Relaxed structures: Ti4Al3

The outermost plane of Al on both faces of a (0001) film of Ti4Al3 was replaced by Si, Ga or In. The film has 35 atoms in its cell. They relaxed, at the in-plane lattice that an earlier step gave it.

A (0001) film of Ti4Al3, about 11 Å thick, relaxed in PBEsol:
35
Lattice="7.5816 0 0 -3.7908 6.5658 0 0 0 21.9775" pbc="T T F"
Al 3.259 0.576 6.462
Ti 0.633 1.526 6.516
Al 5.453 2.535 6.462
Al 2.66 3.455 6.462
Ti -2.785 5.255 6.516
Ti 2.153 6.351 6.516
Ti 0 4.377 6.639
Ti 1.671 0.137 8.712
Ti 6.627 1.378 8.712
Ti 3.074 5.05 8.712
Ti 3.791 2.189 8.805
Al 1.149 3.05 8.751
Al -1.724 4.045 8.751
Al 0.575 6.036 8.751
Al 3.215 0.531 10.989
Ti 0.738 1.505 10.989
Al 5.514 2.519 10.989
Al 2.643 3.516 10.989
Ti 0 4.377 10.989
Ti -2.856 5.174 10.989
Ti 2.118 6.452 10.989
Ti 3.791 2.189 13.173
Al 1.149 3.05 13.226
Al -1.724 4.045 13.226
Al 0.575 6.036 13.226
Ti 1.671 0.137 13.266
Ti 6.627 1.378 13.266
Ti 3.074 5.05 13.266
Ti 0 4.377 15.339
Al 3.259 0.576 15.515
Ti 0.633 1.526 15.462
Al 5.453 2.535 15.515
Al 2.66 3.455 15.515
Ti -2.785 5.255 15.462
Ti 2.153 6.351 15.462

A (0001) film of Ti4Al3, about 11 Å thick, relaxed in r2SCAN (doubtful: the cells may be in different spin or electronic states, so their differences needn't come from the stated change):
35
Lattice="7.5816 0 0 -3.7908 6.5658 0 0 0 21.9775" pbc="T T F"
Al 3.268 0.581 6.428
Al 5.444 2.539 6.428
Al 2.66 3.445 6.428
Ti 0.638 1.52 6.454
Ti -2.793 5.253 6.454
Ti 2.155 6.358 6.454
Ti 0 4.377 6.586
Ti 1.679 0.135 8.691
Ti 6.625 1.386 8.691
Al 1.147 3.054 8.725
Al -1.72 4.046 8.725
Ti 3.069 5.044 8.691
Al 0.573 6.032 8.725
Ti 3.791 2.189 8.786
Al 3.219 0.531 10.989
Ti 0.741 1.515 10.989
Al 5.512 2.522 10.989
Al 2.641 3.513 10.989
Ti 0 4.377 10.989
Ti -2.849 5.167 10.989
Ti 2.108 6.45 10.989
Ti 3.791 2.189 13.192
Ti 1.679 0.135 13.286
Ti 6.625 1.386 13.286
Al 1.147 3.054 13.253
Al -1.72 4.046 13.253
Ti 3.069 5.044 13.286
Al 0.573 6.032 13.253
Ti 0 4.377 15.392
Al 3.268 0.581 15.55
Ti 0.638 1.52 15.523
Al 5.444 2.539 15.55
Al 2.66 3.445 15.55
Ti -2.793 5.253 15.523
Ti 2.155 6.358 15.523

A (0001) film of Ti4Al3, about 11 Å thick, with Si for the outermost Al, spin-polarized, relaxed in PBEsol:
35
Lattice="7.5816 0 0 -3.7908 6.5658 0 0 0 22.055" pbc="T T F"
Si 3.148 0.274 6.628
Ti 0.809 1.595 6.611
Si 5.77 2.589 6.628
Si 2.455 3.703 6.628
Ti -2.814 5.067 6.611
Ti 2.005 6.469 6.611
Ti 0 4.377 6.798
Ti 3.791 2.189 8.533
Ti 1.66 0.11 8.761
Ti 6.656 1.383 8.761
Ti 3.056 5.073 8.761
Al 1.177 3.051 8.852
Al -1.737 4.021 8.852
Al 0.56 6.06 8.852
Al 3.234 0.614 11.027
Ti 0.698 1.49 11.027
Al 5.433 2.494 11.027
Al 2.705 3.458 11.027
Ti 0 4.377 11.027
Ti -2.85 5.216 11.027
Ti 2.152 6.425 11.027
Al 1.177 3.051 13.203
Al -1.737 4.021 13.203
Al 0.56 6.06 13.203
Ti 1.66 0.11 13.294
Ti 6.656 1.383 13.294
Ti 3.056 5.073 13.294
Ti 3.791 2.189 13.522
Ti 0 4.377 15.257
Si 3.148 0.274 15.427
Ti 0.809 1.595 15.444
Si 5.77 2.589 15.427
Si 2.455 3.703 15.427
Ti -2.814 5.067 15.444
Ti 2.005 6.469 15.444

A (0001) film of Ti4Al3, about 11 Å thick, with Si for the outermost Al, spin-polarized, relaxed in r2SCAN (doubtful):
35
Lattice="7.5816 0 0 -3.7908 6.5658 0 0 0 22.055" pbc="T T F"
Ti 0.814 1.614 6.519
Ti -2.8 5.054 6.519
Ti 1.986 6.464 6.519
Si 3.144 0.299 6.562
Si 5.751 2.573 6.562
Si 2.478 3.694 6.562
Ti 0 4.377 6.764
Ti 3.791 2.189 8.577
Ti 1.677 0.115 8.716
Ti 6.644 1.395 8.716
Ti 3.052 5.056 8.716
Al 1.178 3.044 8.822
Al -1.744 4.023 8.822
Al 0.565 6.064 8.822
Al 3.239 0.607 11.027
Ti 0.7 1.479 11.027
Al 5.436 2.501 11.027
Al 2.697 3.457 11.027
Ti 0 4.377 11.027
Ti -2.86 5.22 11.027
Ti 2.159 6.432 11.027
Al 1.178 3.044 13.233
Al -1.744 4.023 13.233
Al 0.565 6.064 13.233
Ti 1.677 0.115 13.339
Ti 6.644 1.395 13.339
Ti 3.052 5.056 13.339
Ti 3.791 2.189 13.478
Ti 0 4.377 15.291
Si 3.144 0.299 15.493
Ti 0.814 1.614 15.536
Si 5.751 2.573 15.493
Si 2.478 3.694 15.493
Ti -2.8 5.054 15.536
Ti 1.986 6.464 15.536

A (0001) film of Ti4Al3, about 11 Å thick, with Ga for the outermost Al, spin-polarized, relaxed in PBEsol:
35
Lattice="7.5816 0 0 -3.7908 6.5658 0 0 0 22.055" pbc="T T F"
Ga 3.227 0.469 6.53
Ga 5.562 2.56 6.53
Ga 2.583 3.537 6.53
Ti 0.698 1.526 6.565
Ti -2.819 5.198 6.565
Ti 2.12 6.408 6.565
Ti 0 4.377 6.701
Ti 1.668 0.133 8.752
Ti 6.632 1.378 8.752
Ti 3.791 2.189 8.769
Al 1.147 3.047 8.807
Al -1.726 4.049 8.807
Ti 3.072 5.055 8.752
Al 0.579 6.036 8.807
Al 3.224 0.558 11.027
Ti 0.728 1.503 11.027
Al 5.486 2.513 11.027
Al 2.662 3.494 11.027
Ti 0 4.377 11.027
Ti -2.854 5.184 11.027
Ti 2.125 6.445 11.027
Al 1.147 3.047 13.248
Al -1.726 4.049 13.248
Al 0.579 6.036 13.248
Ti 1.668 0.133 13.303
Ti 6.632 1.378 13.303
Ti 3.791 2.189 13.286
Ti 3.072 5.055 13.303
Ti 0 4.377 15.354
Ga 3.227 0.469 15.525
Ti 0.698 1.526 15.49
Ga 5.562 2.56 15.525
Ga 2.583 3.537 15.525
Ti -2.819 5.198 15.49
Ti 2.12 6.408 15.49

A (0001) film of Ti4Al3, about 11 Å thick, with Ga for the outermost Al, spin-polarized, relaxed in r2SCAN (doubtful):
35
Lattice="7.5816 0 0 -3.7908 6.5658 0 0 0 22.055" pbc="T T F"
Ga 3.24 0.551 6.452
Ti 0.66 1.6 6.466
Ga 5.484 2.531 6.452
Ga 2.648 3.484 6.452
Ti -2.735 5.195 6.466
Ti 2.076 6.337 6.466
Ti 0 4.377 6.71
Ti 1.686 0.122 8.696
Ti 6.633 1.4 8.696
Ti 3.053 5.044 8.696
Ti 3.791 2.189 8.826
Al 1.162 3.034 8.793
Al -1.745 4.043 8.793
Al 0.583 6.056 8.793
Al 3.213 0.535 11.027
Ti 0.718 1.497 11.027
Al 5.511 2.515 11.027
Al 2.648 3.515 11.027
Ti 0 4.377 11.027
Ti -2.854 5.196 11.027
Ti 2.136 6.439 11.027
Ti 3.791 2.189 13.229
Al 1.162 3.034 13.262
Al -1.745 4.043 13.262
Al 0.583 6.056 13.262
Ti 1.686 0.122 13.359
Ti 6.633 1.4 13.359
Ti 3.053 5.044 13.359
Ti 0 4.377 15.345
Ga 3.24 0.551 15.603
Ti 0.66 1.6 15.589
Ga 5.484 2.531 15.603
Ga 2.648 3.484 15.603
Ti -2.735 5.195 15.589
Ti 2.076 6.337 15.589

A (0001) film of Ti4Al3, about 11 Å thick, with In for the outermost Al, spin-polarized, relaxed in PBEsol:
35
Lattice="7.5816 0 0 -3.7908 6.5658 0 0 0 22.055" pbc="T T F"
In 3.238 0.542 6.194
In 5.493 2.533 6.194
In 2.641 3.491 6.194
Ti 0.594 1.519 6.557
Ti -2.772 5.292 6.557
Ti 2.178 6.32 6.557
Ti 0 4.377 6.718
Ti 1.68 0.145 8.759
Ti 6.617 1.382 8.759
Al 1.152 3.033 8.796
Al -1.74 4.052 8.796
Ti 3.076 5.039 8.759
Al 0.588 6.047 8.796
Ti 3.791 2.189 8.854
Al 3.218 0.527 11.027
Ti 0.734 1.499 11.027
Al 5.516 2.523 11.027
Al 2.638 3.516 11.027
Ti 0 4.377 11.027
Ti -2.86 5.181 11.027
Ti 2.126 6.452 11.027
Ti 3.791 2.189 13.201
Ti 1.68 0.145 13.296
Ti 6.617 1.382 13.296
Al 1.152 3.033 13.259
Al -1.74 4.052 13.259
Ti 3.076 5.039 13.296
Al 0.588 6.047 13.259
Ti 0 4.377 15.337
Ti 0.594 1.519 15.498
Ti -2.772 5.292 15.498
Ti 2.178 6.32 15.498
In 3.238 0.542 15.861
In 5.493 2.533 15.861
In 2.641 3.491 15.861

A (0001) film of Ti4Al3, about 11 Å thick, with In for the outermost Al, spin-polarized, relaxed in r2SCAN (doubtful):
35
Lattice="7.5816 0 0 -3.7908 6.5658 0 0 0 22.055" pbc="T T F"
In 3.236 0.566 6.089
In 5.473 2.519 6.089
In 2.663 3.481 6.089
Ti 0.567 1.563 6.459
Ti -2.721 5.293 6.459
Ti 2.153 6.276 6.459
Ti 0 4.377 6.713
Ti 1.693 0.13 8.72
Ti 6.623 1.401 8.72
Ti 3.057 5.035 8.72
Ti 3.791 2.189 8.833
Al 1.157 3.03 8.784
Al -1.745 4.048 8.784
Al 0.588 6.053 8.784
Al 3.215 0.531 11.027
Ti 0.717 1.501 11.027
Al 5.514 2.519 11.027
Al 2.643 3.516 11.027
Ti 0 4.377 11.027
Ti -2.849 5.194 11.027
Ti 2.132 6.436 11.027
Ti 3.791 2.189 13.222
Ti 1.693 0.13 13.335
Ti 6.623 1.401 13.335
Al 1.157 3.03 13.271
Al -1.745 4.048 13.271
Ti 3.057 5.035 13.335
Al 0.588 6.053 13.271
Ti 0 4.377 15.342
Ti 0.567 1.563 15.595
Ti -2.721 5.293 15.595
Ti 2.153 6.276 15.595
In 3.236 0.566 15.966
In 5.473 2.519 15.966
In 2.663 3.481 15.966
